Monoclinic Ag3CuPd2Sn2 from first principles

The starting structure is that of Ag3Sn (Pmmn), with 1/3 of the Ag replaced by Pd and 1/6 of the Ag replaced by Cu in one ordered arrangement.

The geometry is from PBEsol (420 eV cutoff) under symmetry constraints. Values from the machine-learned potential PET-OMat-S and r2SCAN follow a separate relaxation.

Computing times, on virtual CPUs of a shared Intel Xeon (Granite Rapids) server
Method | k-points | One run
PBEsol | 8×8×7 | 2.3 min on 4 CPUs
r2SCAN | 8×8×7 | 96 s on 12 CPUs
PET-OMat-S | n/a | under 1 s on 1 CPU
One run is the wall time to compute the 8-atom cell from scratch, at fixed geometry with those k-points, plus any analysis of its bands, orbitals and charges, which differs between methods.

The density of states is a broadened average over interpolated bands, and can be 20% or more from the value at the Fermi level itself.

The crystal is monoclinic (Pm). Its primitive cell in JSON:
{"lattice_angstrom": [[4.8514, 0.0, 0.0122], [0.0, 4.5898, 0.0], [0.0143, 0.0, 5.9344]], "species": ["Cu", "Pd", "Pd", "Ag", "Ag", "Ag", "Sn", "Sn"], "fractional": [[0.8288, 0.5, 0.7527], [0.1737, 0.0, 0.7479], [0.8135, 0.5, 0.2477], [0.3164, 0.5, 0.995], [0.6858, 0.0, 0.5071], [0.1807, 0.0, 0.2506], [0.6939, 0.0, 0.9914], [0.3072, 0.5, 0.5076]]}

At 0 K, PET-OMat-S finds no imaginary vibration in a supercell of 64 atoms.

Property | PBEsol | PET-OMat-S | r2SCAN
Formation energy (eV/atom) | −0.203 | −0.182 | −0.151
Volume per atom (Å³) | 16.52 | 17.45 | 16.99
Bulk modulus (GPa) | n/a | 101 | n/a
Density of states at E_F (states/eV per atom) | 0.36 | n/a | 0.34

It has no band gap in PBEsol.